Crystal record: Pb2Si4C5Ge (Pm)

This crystal was built from Sn2Si4C5Ge (Pm; itself made from SiC by substitution) by replacing Sn by Pb.

How was it computed?
We optimised the atoms and lattice with plane-wave PBE in VASP, keeping the symmetry. For comparison we relaxed it with the machine-learned potential PET-MAD-S 1.6.

Computing times, on virtual CPUs of a shared server
Method | k-points | One run
PBE (VASP) | 6×10×4 | 3.1 min on 2 CPUs
revTPSS (VASP) | 6×10×4 | 3.1 min on 4 CPUs
PET-MAD-S 1.6 | n/a | under 1 s on 1 CPU
One run is the wall time to compute the 12-atom cell from scratch, at fixed geometry with those k-points, plus any analysis of its bands, orbitals and charges, which differs between methods.

The density of states is a broadened average over interpolated bands, and can be 20% or more from the value at the Fermi level itself. The formation energy's elemental references include diamond-cubic C.

Where are the atoms?
The crystal is monoclinic (Pm). Its primitive cell in POSCAR format:
Pb2Si4C5Ge
1.0
6.0787 0 -0.0357
0 3.3071 0
-0.2171 0 8.7344
C Si Ge Pb
5 4 1 2
Direct
0.0362 0 0.0187
0.461 0.5 0.0027
0.6807 0 0.2713
0.8638 0.5 0.6583
0.292 0 0.713
0.5334 0.5 0.2155
0.9777 0 0.2247
0.1649 0.5 0.6348
0.3199 0 0.9314
0.2008 0.5 0.3584
0.649 0 0.5592
0.8207 0.5 0.9119

What does the calculation predict?
Method | Formation energy (eV/atom) | Volume per atom (Å³) | Bulk modulus (GPa) | Density of states within 0.4 eV of E_F (states/eV per atom)
PBE | 0.507 | 14.63 | n/a | 0.15
PET-MAD-S 1.6 | 0.495 | 14.38 | 135 | n/a

It has no band gap in PBE.

What is known of its stability?
At 0 K, PET-MAD-S 1.6 finds no imaginary vibration in a supercell of 24 atoms. In PBE it is unstable against its elements.